Relaxed structures from a DFT study of C on Sb's site in AlSb (F-43m)

They can include metastable forms, forms that only their symmetry keeps from distorting, and reference structures, such as a clean host or a free molecule. Many lattices were held, and may come from another functional.

A supercell with the defect (32 Al, 1 C and 31 Sb atoms, charge -1), relaxed in r2SCAN:
64
Lattice="0 12.3673 0 -12.3673 0 0 0 0 12.3673" pbc="T T T"
Al -6.211 0.002 0.004
Al -3.062 3.091 0.002
Al -6.232 6.134 0.014
Al -12.361 6.153 0.002
Al -9.278 9.311 0.004
Al -3.039 9.327 0.015
Al -12.008 0.361 0.354
Al -9.63 2.732 0.352
C -10.819 1.547 1.543
Sb -4.636 1.546 1.545
Sb -7.837 4.525 1.519
Sb -10.819 7.73 1.544
Sb -4.635 7.729 1.544
Sb -1.434 10.935 1.521
Sb -1.434 4.526 1.568
Sb -7.839 10.935 1.571
Al -9.632 0.361 2.735
Al -12.009 2.731 2.733
Al -3.064 0.001 3.087
Al -6.21 3.09 3.086
Al -9.278 6.15 3.083
Al -3.039 6.133 3.073
Al -12.363 9.307 3.085
Al -6.235 9.322 3.072
Sb -7.837 1.53 4.53
Sb -1.435 1.561 4.526
Sb -10.842 4.524 4.525
Sb -10.799 10.932 4.527
Sb -4.633 4.625 4.624
Sb -7.741 7.724 4.621
Sb -1.531 7.726 4.623
Sb -4.641 10.828 4.623
Al -6.232 0.016 6.13
Al -3.04 3.071 6.128
Al -12.348 6.132 6.13
Al -9.291 9.322 6.127
Al -12.363 0.001 6.156
Al -9.276 3.093 6.156
Al -6.183 6.179 6.18
Al -3.085 9.279 6.179
Sb -10.819 1.547 7.727
Sb -4.636 1.545 7.727
Sb -7.737 4.627 7.736
Sb -1.535 4.625 7.72
Sb -10.82 7.729 7.728
Sb -4.635 7.73 7.728
Sb -7.74 10.829 7.72
Sb -1.534 10.834 7.737
Al -9.275 0.001 9.298
Al -3.04 0.02 9.327
Al -12.362 3.092 9.299
Al -6.231 3.072 9.325
Al -9.288 6.138 9.326
Al -3.086 6.18 9.276
Al -12.348 9.325 9.327
Al -6.184 9.28 9.277
Sb -4.639 4.626 10.831
Sb -7.739 7.732 10.836
Sb -1.533 7.73 10.834
Sb -4.634 10.834 10.834
Sb -1.434 1.532 10.928
Sb -7.836 1.562 10.927
Sb -10.797 4.528 10.927
Sb -10.842 10.936 10.928

A supercell with the defect (108 Al, 1 C and 107 Sb atoms, charge -1), relaxed in r2SCAN:
216
Lattice="0 18.5509 0 -18.5509 0 0 0 0 18.5509" pbc="T T T"
Al -12.414 0.001 0.002
Al -6.175 0.009 0.012
Al -9.291 3.082 0.014
Al -12.453 6.104 0.022
Al -6.172 6.172 0.009
Al -15.474 9.271 0.013
Al -9.296 9.256 0.009
Al -3.081 9.269 0.003
Al -18.544 12.39 0.008
Al -12.384 12.381 0.008
Al -6.166 12.391 0.009
Al -9.291 15.468 0.009
Al -3.012 15.547 0.015
Al -18.185 0.368 0.36
Al -15.826 2.728 0.364
C -17.007 1.547 1.543
Sb -10.848 1.542 1.549
Sb -4.61 1.544 1.542
Sb -14.039 4.508 1.524
Sb -7.727 4.623 1.548
Sb -17.005 7.701 1.545
Sb -10.866 7.686 1.537
Sb -7.729 10.82 1.545
Sb -1.535 10.825 1.542
Sb -17.006 13.945 1.546
Sb -4.59 13.958 1.534
Sb -7.729 17.006 1.547
Sb -1.42 17.134 1.518
Sb -1.42 4.511 1.568
Sb -4.591 7.687 1.554
Sb -13.927 10.826 1.552
Sb -10.87 13.955 1.559
Sb -14.043 17.133 1.57
Al -15.827 0.367 2.724
Al -18.184 2.729 2.724
Al -9.287 0.003 3.08
Al -3.045 0.001 3.09
Al -12.411 3.089 3.093
Al -6.169 3.076 3.082
Al -15.458 6.138 3.091
Al -3.009 6.102 3.071
Al -9.286 6.17 3.083
Al -18.542 9.263 3.076
Al -12.382 9.262 3.084
Al -6.163 9.254 3.081
Al -15.473 12.384 3.084
Al -9.298 12.38 3.081
Al -3.077 12.379 3.085
Al -12.454 15.54 3.073
Al -6.17 15.465 3.086
Al -0.002 15.508 3.091
Sb -14.041 1.52 4.508
Sb -1.418 1.572 4.509
Sb -17.026 4.51 4.512
Sb -16.983 17.133 4.511
Sb -7.726 1.534 4.626
Sb -10.833 4.623 4.625
Sb -4.616 4.622 4.621
Sb -13.921 7.709 4.627
Sb -7.727 7.714 4.624
Sb -1.531 7.709 4.622
Sb -17.005 10.816 4.626
Sb -10.831 10.813 4.625
Sb -4.624 10.816 4.623
Sb -13.929 13.934 4.628
Sb -7.727 13.91 4.622
Sb -1.534 13.929 4.628
Sb -10.844 17.014 4.622
Sb -4.617 17.01 4.624
Al -12.447 0.019 6.101
Al -0.001 0.001 6.138
Al -15.456 3.09 6.138
Al -3.009 3.073 6.1
Al -18.53 6.102 6.099
Al -15.481 15.543 6.102
Al -9.282 3.08 6.167
Al -12.369 6.172 6.176
Al -6.171 6.166 6.168
Al -15.465 9.259 6.168
Al -9.277 9.264 6.172
Al -3.077 9.262 6.169
Al -18.542 12.377 6.171
Al -12.382 12.37 6.167
Al -6.18 12.36 6.174
Al -9.286 15.462 6.162
Al -3.086 15.461 6.181
Al -6.167 18.549 6.171
Sb -17.001 1.542 7.702
Sb -10.862 1.538 7.687
Sb -4.593 1.553 7.685
Sb -13.921 4.624 7.714
Sb -7.727 4.621 7.717
Sb -1.529 4.624 7.707
Sb -17.013 7.684 7.685
Sb -10.821 7.715 7.726
Sb -4.628 7.717 7.719
Sb -13.923 10.813 7.718
Sb -7.727 10.808 7.721
Sb -1.533 10.818 7.718
Sb -10.825 13.908 7.715
Sb -4.636 13.911 7.727
Sb -16.995 13.957 7.688
Sb -13.926 17.017 7.707
Sb -7.73 17.005 7.713
Sb -1.534 17.014 7.714
Al -9.289 0.006 9.25
Al -15.463 0.011 9.264
Al -3.077 0.007 9.263
Al -18.536 3.082 9.26
Al -12.374 3.088 9.266
Al -6.163 3.08 9.255
Al -15.462 6.171 9.264
Al -9.274 6.166 9.274
Al -3.077 6.168 9.263
Al -18.54 9.256 9.255
Al -12.372 9.268 9.272
Al -6.177 9.264 9.272
Al -15.462 12.387 9.255
Al -9.275 12.364 9.267
Al -3.081 12.367 9.274
Al -18.542 15.474 9.267
Al -12.373 15.469 9.256
Al -6.182 15.466 9.274
Sb -13.915 1.546 10.823
Sb -7.73 1.545 10.82
Sb -1.533 1.549 10.819
Sb -17.001 4.626 10.822
Sb -10.828 4.624 10.829
Sb -4.627 4.624 10.819
Sb -13.919 7.715 10.824
Sb -7.727 7.714 10.821
Sb -1.534 7.718 10.819
Sb -17.004 10.823 10.821
Sb -10.823 10.818 10.82
Sb -4.634 10.82 10.821
Sb -13.918 13.928 10.82
Sb -7.73 13.915 10.82
Sb -1.539 13.93 10.823
Sb -17.002 17.021 10.824
Sb -10.827 17.016 10.814
Sb -4.632 17.022 10.82
Al -18.539 0.016 12.38
Al -12.374 0.003 12.377
Al -6.167 0.011 12.388
Al -15.462 3.084 12.381
Al -9.292 3.079 12.389
Al -3.077 3.088 12.378
Al -18.541 6.174 12.378
Al -12.375 6.172 12.385
Al -6.18 6.169 12.371
Al -15.463 9.26 12.386
Al -9.277 9.267 12.37
Al -3.08 9.276 12.368
Al -18.542 12.392 12.384
Al -12.374 12.369 12.366
Al -6.18 12.371 12.371
Al -15.462 15.475 12.378
Al -9.276 15.469 12.366
Al -3.084 15.48 12.376
Sb -17.001 1.55 13.94
Sb -13.928 4.63 13.94
Sb -7.732 4.626 13.928
Sb -1.536 4.632 13.93
Sb -10.828 7.728 13.929
Sb -4.636 7.729 13.915
Sb -13.924 10.828 13.926
Sb -7.73 10.821 13.917
Sb -1.538 10.831 13.923
Sb -10.821 13.915 13.914
Sb -4.638 13.93 13.919
Sb -13.92 17.017 13.93
Sb -7.734 17.02 13.924
Sb -1.535 17.025 13.931
Sb -4.596 1.54 13.955
Sb -10.865 1.553 13.958
Sb -16.996 7.694 13.958
Sb -17.015 13.963 13.955
Al -15.455 0.003 15.502
Al -9.289 0.008 15.476
Al -3.012 0.024 15.539
Al -12.448 3.075 15.542
Al -6.173 3.086 15.474
Al 0.001 3.096 15.5
Al -15.481 6.11 15.544
Al -9.286 6.172 15.477
Al -3.089 6.182 15.464
Al -18.547 9.273 15.471
Al -12.383 9.271 15.477
Al -6.182 9.276 15.469
Al -15.467 12.387 15.471
Al -9.276 12.368 15.468
Al -3.084 12.387 15.468
Al -18.534 15.546 15.536
Al -12.368 15.465 15.463
Al -6.179 15.478 15.473
Sb -7.733 1.548 17.02
Sb -10.844 4.627 17.025
Sb -4.623 4.63 17.017
Sb -13.93 7.716 17.025
Sb -7.728 7.72 17.019
Sb -1.537 7.717 17.014
Sb -17.008 10.832 17.016
Sb -10.833 10.825 17.021
Sb -4.629 10.829 17.015
Sb -13.922 13.934 17.015
Sb -7.733 13.926 17.017
Sb -1.536 13.941 17.014
Sb -10.838 17.015 17.021
Sb -4.62 17.024 17.017
Sb -1.419 1.526 17.127
Sb -14.04 1.571 17.133
Sb -16.984 4.513 17.13
Sb -17.028 17.134 17.125
Al -3.047 3.093 18.548
Al -0.002 6.141 18.549
Al -15.46 15.509 18.548

A supercell with the defect (32 Al, 1 C and 31 Sb atoms, charge -1), relaxed in HSE06 with r2SCAN's correction to the forces for the k-mesh:
64
Lattice="0 12.3073 0 -12.3073 0 0 0 0 12.3073" pbc="T T T"
Al -6.18 0.005 0.002
Al -12.302 6.125 0.002
Al -6.201 6.104 0.016
Al -3.025 9.28 0.014
Al -11.958 0.35 0.349
Al -9.581 2.725 0.349
C -10.769 1.537 1.536
Sb -4.609 1.54 1.535
Sb -7.799 4.506 1.515
Sb -10.763 7.693 1.534
Sb -4.611 7.691 1.535
Sb -1.43 10.875 1.517
Sb -1.43 4.508 1.56
Sb -7.799 10.877 1.559
Al -9.582 0.35 2.725
Al -11.956 2.725 2.724
Al -3.047 0.002 3.073
Al -6.18 3.073 3.071
Al -9.23 6.125 3.072
Al -3.027 6.104 3.06
Al -12.301 9.257 3.071
Al -6.2 9.279 3.056
Sb -7.799 1.516 4.505
Sb -1.429 1.559 4.507
Sb -10.791 4.508 4.505
Sb -10.747 10.875 4.507
Sb -4.614 4.605 4.605
Sb -7.7 7.695 4.603
Sb -1.527 7.688 4.604
Sb -4.619 10.779 4.604
Al -12.302 0.003 6.125
Al -6.204 0.015 6.104
Al -9.23 3.077 6.121
Al -3.026 3.06 6.101
Al -12.29 6.103 6.104
Al -3.07 9.236 6.147
Al -9.245 9.279 6.102
Al -6.153 6.154 6.151
Sb -10.763 1.539 7.688
Sb -4.612 1.537 7.688
Sb -7.7 4.607 7.693
Sb -1.528 4.602 7.689
Sb -10.766 7.69 7.689
Sb -4.609 7.694 7.689
Sb -7.703 10.776 7.69
Sb -1.527 10.779 7.696
Al -3.073 6.151 9.231
Al -6.153 9.231 9.23
Al -9.231 0.004 9.258
Al -3.027 0.016 9.279
Al -12.3 3.073 9.256
Al -6.2 3.06 9.275
Al -9.245 6.105 9.278
Al -12.288 9.277 9.278
Sb -4.618 4.606 10.777
Sb -7.7 7.688 10.778
Sb -1.527 7.693 10.778
Sb -4.614 10.778 10.779
Sb -1.429 1.517 10.874
Sb -7.797 1.562 10.875
Sb -10.745 4.507 10.875
Sb -10.791 10.877 10.875
Al -3.045 3.077 12.306
Al -9.23 9.262 12.306

A supercell with the defect (32 Al, 1 C and 31 Sb atoms, charge -1), relaxed in PBEsol with r2SCAN's correction to the forces for the k-mesh:
64
Lattice="0 12.3379 0 -12.3379 0 0 0 0 12.3379" pbc="T T T"
Al -6.2 0.003 0.003
Al -3.054 3.081 0.003
Al -12.334 6.138 0.003
Al -6.221 6.117 0.019
Al -9.257 9.284 0.003
Al -3.032 9.305 0.019
Al -11.979 0.359 0.359
Al -9.612 2.725 0.359
C -10.796 1.542 1.542
Sb -4.627 1.542 1.542
Sb -7.827 4.511 1.515
Sb -10.796 7.711 1.542
Sb -4.627 7.711 1.542
Sb -1.427 10.911 1.515
Sb -1.427 4.511 1.57
Sb -7.827 10.911 1.57
Al -9.612 0.359 2.725
Al -11.979 2.725 2.725
Al -3.054 0.003 3.081
Al -6.2 3.081 3.081
Al -9.257 6.138 3.081
Al -3.032 6.117 3.065
Al -12.334 9.284 3.081
Al -6.221 9.305 3.065
Sb -7.827 1.515 4.512
Sb -1.427 1.569 4.512
Sb -10.823 4.511 4.512
Sb -10.769 10.911 4.512
Sb -4.624 4.615 4.615
Sb -7.723 7.714 4.615
Sb -1.53 7.708 4.615
Sb -4.63 10.807 4.615
Al -12.334 0.003 6.138
Al -6.221 0.019 6.117
Al -9.257 3.081 6.138
Al -3.032 3.066 6.117
Al -12.319 6.117 6.117
Al -9.272 9.305 6.117
Al -6.172 6.166 6.166
Al -3.081 9.256 6.166
Sb -10.796 1.542 7.711
Sb -4.627 1.542 7.711
Sb -7.723 4.615 7.714
Sb -1.53 4.615 7.709
Sb -10.796 7.711 7.711
Sb -4.627 7.711 7.711
Sb -7.723 10.807 7.709
Sb -1.53 10.807 7.714
Al -9.257 0.003 9.284
Al -3.032 0.019 9.305
Al -12.334 3.081 9.284
Al -6.221 3.066 9.305
Al -9.272 6.117 9.305
Al -3.081 6.166 9.256
Al -12.319 9.305 9.305
Al -6.172 9.256 9.256
Sb -4.63 4.615 10.808
Sb -7.723 7.708 10.808
Sb -1.53 7.714 10.808
Sb -4.624 10.807 10.808
Sb -1.427 1.515 10.911
Sb -7.827 1.569 10.911
Sb -10.769 4.511 10.911
Sb -10.823 10.911 10.911
